Computed properties of Li4RuCo3O8 (R-3m)

Li4RuCo3O8 was modelled from Li4MnCo3O8 (P2/m) by relaxing it anew from a structure of space group R-3m, then replacing Mn by Ru.

How was it computed?
Structure relaxed by PBE in the program VASP. Also run on that structure: r2SCAN (our DFT code). Relaxed separately: the machine-learned potential CHGNet 0.3.0.

Computing times, on virtual CPUs of a shared Intel Xeon (Granite Rapids) server
Method | k-points | One run
PBE (VASP) | 6×6×6 | not given
r2SCAN (our DFT code) | 6×6×6 | 3 min on 2 CPUs
CHGNet 0.3.0 | n/a | 1.1 s on 1 CPU
One run is the wall time to compute the 16-atom cell from scratch, at fixed geometry with those k-points, plus any analysis of its bands, orbitals and charges, which differs between methods.

The spins were started parallel, and another order may lie lower.

Where are the atoms?
The crystal is trigonal (R-3m). Its primitive cell in extended XYZ format, in Å:
16
Lattice="2.9152 1.6831 4.683 -2.9152 1.6831 4.683 0 -3.3661 4.683" pbc="T T T"
Li 0 -1.683 2.341
Li -1.458 0.842 2.341
Li 1.458 0.842 2.341
Li 0 0 7.024
O 0 -1.612 5.715
O -1.396 0.806 5.715
O 1.396 0.806 5.715
O 0 0 10.394
O 0 1.612 8.334
O 1.396 -0.806 8.334
O -1.396 -0.806 8.334
O 0 0 3.655
Ru 0 0 0
Co 0 1.683 4.683
Co 1.458 -0.842 4.683
Co -1.458 -0.842 4.683

What does the calculation predict?
Band gap (eV): PBE gives 0.00, r2SCAN gives 0.20
Formation energy (eV/atom): PBE gives −1.422
Spin moment per atom (μB): PBE gives 0.06, r2SCAN gives 0.06
Volume per atom (Å³): PBE gives 8.62, CHGNet 0.3.0 gives 8.61

It has no band gap in PBE. PBE+U in our DFT code has no result, as it didn't converge within the allowed steps. The hybrid HSEsol in our DFT code has no result, as its electronic state failed the program's own checks.

What is known of its stability?
At 0 K, CHGNet 0.3.0 finds no imaginary vibration at the zone centre.